Relaxed structures: HfZr3O8

The amount of Ta in HfZr3O8 was varied, by putting it in place of one Zr atom (site 2 of 2) in cells of 48 and 24 atoms. In each cell the atoms and the lattice relaxed.

Ta substituting for Zr (site 2 of 2) in HfZr3O8 (P-4m2), 8.33% Ta, spin-polarized, relaxed in PBE (VASP):
{"group": "I-4m2", "cell": {"a": 7.227, "c": 21.021}, "sites": [["Hf", "2c", 0, 0.5, 0.25], ["Hf", "2d", 0, 0.5, 0.75], ["Hf", "4e", 0, 0, 0.2497], ["O", "8i", 0, 0.24, 0.9533], ["O", "8i", 0, 0.2443, 0.4505], ["O", "8i", 0, 0.2481, 0.3253], ["O", "8i", 0, 0.2487, 0.8265], ["O", "8i", 0, 0.2502, 0.7024], ["O", "8i", 0, 0.2506, 0.2018], ["O", "8i", 0, 0.2607, 0.0764], ["O", "8i", 0, 0.2638, 0.5763], ["Ta", "2a", 0, 0, 0], ["Zr", "2b", 0, 0, 0.5], ["Zr", "4f", 0, 0.5, 0.0009], ["Zr", "16j", 0.2492, 0.2505, 0.3747]]}

Ta substituting for Zr (site 2 of 2) in HfZr3O8 (P-4m2), 16.7% Ta, spin-polarized, relaxed in PBE (VASP):
{"group": "I-42m", "cell": {"a": 5.112, "c": 20.966}, "sites": [["Hf", "4e", 0, 0, 0.2513], ["O", "8i", 0.2298, 0.2298, 0.5761], ["O", "8i", 0.2365, 0.2365, 0.9523], ["O", "8i", 0.2472, 0.2472, 0.326], ["O", "8i", 0.2475, 0.2475, 0.2019], ["Ta", "2a", 0, 0, 0], ["Zr", "2b", 0, 0, 0.5], ["Zr", "8h", 0, 0.5, 0.1252]]}

Ta substituting for Zr (site 2 of 2) in HfZr3O8 (P-4m2), 16.7% Ta, spin-polarized, relaxed in r2SCAN (VASP):
{"group": "I-42m", "cell": {"a": 5.08, "c": 20.773}, "sites": [["Hf", "4e", 0, 0, 0.2518], ["O", "8i", 0.2303, 0.2303, 0.5755], ["O", "8i", 0.2382, 0.2382, 0.9515], ["O", "8i", 0.2452, 0.2452, 0.3251], ["O", "8i", 0.2464, 0.2464, 0.2013], ["Ta", "2a", 0, 0, 0], ["Zr", "2b", 0, 0, 0.5], ["Zr", "8h", 0, 0.5, 0.1252]]}
